Relaxed structures: In2GeSiO7

One point defect at a time was put into In2GeSiO7: O vacancy (site 2 of 5); O vacancy (site 4 of 5). The perfect cell has 33 atoms. Its lattice was held, and the atoms relaxed.

A neutral O vacancy (site 2 of 5) in In2GeSiO7 (Cm), 33-atom cell, relaxed in PBEsol:
32
Lattice="5.5682 0 4.7599 4.3161 -4.3833 -4.7252 4.3161 4.3833 -4.7252" pbc="T T T"
Ge 9.512 -0.208 -7.59
O 8.05 0.509 -6.771
Si 6.482 0.126 -6.524
O 10.488 -0.106 -6.038
O 6.338 -1.286 -5.676
O 6.149 1.487 -5.568
In 7.861 2.598 -4.952
In 4.36 -1.695 -4.753
In 7.568 -2.779 -4.655
In 4.303 1.835 -4.533
O 5.625 -3.044 -3.763
O 9.135 1.46 -3.771
O 8.946 -1.472 -3.651
O 4.62 0.035 -3.294
O 11.308 0.004 -3.239
Ge 8.782 0.05 -2.765
O 7.07 0.341 -2.504
Si 5.577 0.073 -1.956
O 2.774 -0.083 -1.214
O 9.485 0.054 -1.159
O 8.592 -3.085 -1.133
O 5.462 -1.334 -1.115
O 5.193 1.361 -0.998
O 8.534 2.975 -0.996
In 6.705 -2.801 -0.09
In 6.554 2.689 0.034
O 8.012 -1.518 0.977
O 7.904 1.47 1.095
O 3.558 -0.202 1.325
Ge 7.677 -0.07 1.923
O 5.96 -0.154 2.165
Si 4.446 -0.115 2.73
